Relaxed structures: BaSn4Sb2

One point defect at a time was put into BaSn4Sb2: Sn vacancy (4-fold site); Sn vacancy (10-fold site). The perfect cell has 28 atoms. Its lattice was held, and the atoms relaxed.

BaSn4Sb2 (R-3m), relaxed in PBEsol:
{"group": "R-3m", "cell": {"a": 5.176, "c": 27.883}, "sites": [["Ba", "3a", 0, 0, 0], ["Sb", "6c", 0, 0, 0.2678], ["Sn", "6c", 0, 0, 0.1598], ["Sn", "6c", 0, 0, 0.4334]]}

BaSn4Sb2 (R-3m), relaxed in r2SCAN:
{"group": "R-3m", "cell": {"a": 5.231, "c": 29.085}, "sites": [["Ba", "3a", 0, 0, 0], ["Sb", "6c", 0, 0, 0.2708], ["Sn", "6c", 0, 0, 0.1714], ["Sn", "6c", 0, 0, 0.4259]]}

A neutral Sn vacancy (4-fold site) in BaSn4Sb2 (R-3m), 28-atom cell, relaxed in PBEsol:
{"group": "R3m", "cell": {"a": 10.352, "c": 27.883}, "sites": [["Ba", "3a", 0, 0, 0.5111], ["Ba", "9b", 0.1671, 0.3342, 0.8299], ["Sb", "3a", 0, 0, 0.221], ["Sb", "3a", 0, 0, 0.7667], ["Sb", "9b", 0.1746, 0.3493, 0.5645], ["Sb", "9b", 0.1754, 0.3508, 0.1043], ["Sn", "3a", 0, 0, 0.0583], ["Sn", "3a", 0, 0, 0.663], ["Sn", "3a", 0, 0, 0.9341], ["Sn", "9b", 0.0085, 0.5042, 0.0656], ["Sn", "9b", 0.032, 0.516, 0.9372], ["Sn", "9b", 0.1706, 0.3412, 0.6691], ["Sn", "9b", 0.1814, 0.3627, 0.9983]]}

A neutral Sn vacancy (10-fold site) in BaSn4Sb2 (R-3m), 28-atom cell, relaxed in PBEsol:
{"group": "R3m", "cell": {"a": 10.352, "c": 27.883}, "sites": [["Ba", "3a", 0, 0, 0.5064], ["Ba", "9b", 0.1694, 0.3388, 0.8292], ["Sb", "3a", 0, 0, 0.2289], ["Sb", "3a", 0, 0, 0.7698], ["Sb", "9b", 0.1721, 0.3442, 0.5628], ["Sb", "9b", 0.1754, 0.3508, 0.1046], ["Sn", "3a", 0, 0, 0.3346], ["Sn", "3a", 0, 0, 0.6662], ["Sn", "3a", 0, 0, 0.9322], ["Sn", "9b", 0.0024, 0.5012, 0.3342], ["Sn", "9b", 0.0067, 0.5034, 0.9331], ["Sn", "9b", 0.0075, 0.5038, 0.6666], ["Sn", "9b", 0.0117, 0.5059, 0.0688]]}

A neutral Sn vacancy (10-fold site) in BaSn4Sb2 (R-3m), 28-atom cell, relaxed in r2SCAN:
{"group": "R3m", "cell": {"a": 10.462, "c": 29.085}, "sites": [["Ba", "3a", 0, 0, 0.4941], ["Ba", "9b", 0.0044, 0.5022, 0.5038], ["Sb", "3a", 0, 0, 0.2298], ["Sb", "3a", 0, 0, 0.7712], ["Sb", "9b", 0.0106, 0.5053, 0.7696], ["Sb", "9b", 0.019, 0.5095, 0.2285], ["Sn", "3a", 0, 0, 0.0688], ["Sn", "3a", 0, 0, 0.3289], ["Sn", "3a", 0, 0, 0.6719], ["Sn", "9b", 0.1679, 0.3358, 0.0038], ["Sn", "9b", 0.1695, 0.3391, 0.6616], ["Sn", "9b", 0.1696, 0.3393, 0.4031], ["Sn", "9b", 0.1735, 0.347, 0.2625]]}
